Relaxed structures: GeSb2Se4

Sheets with different numbers of (0001) layers were taken from layered GeSb2Se4, stacked as in the bulk. Each sheet stands free in vacuum, and its atoms and in-plane lattice relaxed.

GeSb2Se4 (R3m), relaxed in rev-vdW-DF2 (Quantum ESPRESSO):
{"group": "R3m", "cell": {"a": 4.023, "c": 39.035}, "sites": [["Ge", "3a", 0, 0, 0.4319], ["Sb", "3a", 0, 0, 0.0023], ["Sb", "3a", 0, 0, 0.5714], ["Se", "3a", 0, 0, 0.1315], ["Se", "3a", 0, 0, 0.2881], ["Se", "3a", 0, 0, 0.7103], ["Se", "3a", 0, 0, 0.8646]]}
